Crystal record: Sr2TiMoO6 (P4/mmm)

The starting structure is that of SrMoO3 (Pm-3m), with 1/2 of the Mo replaced by Ti in one ordered arrangement.

Method
PBEsol: plane-wave DFT (VASP), gave the structure
PBE+U: plane-wave DFT (our DFT code; an effective U of 3 eV on Cr d and 4 eV on Mo d and 4 eV on Ti d (orthogonalised atomic orbitals)), relaxed for itself
MACE-MPA-0: machine-learned potential, relaxed for itself

Computing times, on virtual CPUs of a shared Intel Xeon (Granite Rapids) server
Method | k-points | One run
PBEsol (VASP) | 9×9×4 | not given
PBE+U (our DFT code) | 9×9×4 | 33 s on 1 CPU
r2SCAN (our DFT code) | 9×9×4 | 25 s on 1 CPU
HSE06 (our DFT code) | 5×5×3 | 3.2 min on 1 CPU
MACE-MPA-0 | n/a | under 1 s on 1 CPU
One run is the wall time to compute the 10-atom cell from scratch, at fixed geometry with those k-points, plus any analysis of its bands, orbitals and charges, which differs between methods.

A machine-learned potential finds that this structure, once disturbed, distorts and gains at least 14 meV per atom. The density of states is a broadened average over interpolated bands, and can be 20% or more from the value at the Fermi level itself.

Structure
Tetragonal, P4/mmm (No. 123), with a = 3.909 Å, c = 7.913 Å
O 2f (0, 1/2, 0), 2g (0, 0, 0.247), 2e (0, 1/2, 1/2)
Ti 1a (0, 0, 0)
Sr 2h (1/2, 1/2, 0.238)
Mo 1b (0, 0, 1/2)

Stability
At 0 K, MACE-MPA-0 finds it unstable, with imaginary vibration at the zone centre (down to 75i cm⁻¹).

Properties
Formation energy (eV/atom): PBEsol gives −2.925
Volume per atom (Å³): PBEsol gives 12.09, PBE+U gives 12.57, MACE-MPA-0 gives 12.91
Bulk modulus (GPa): MACE-MPA-0 gives 165
Density of states at E_F (states/eV per atom): PBEsol gives 0.24, PBE+U gives 0.22

It has no band gap in PBEsol, and the states at the Fermi level are mainly Mo d.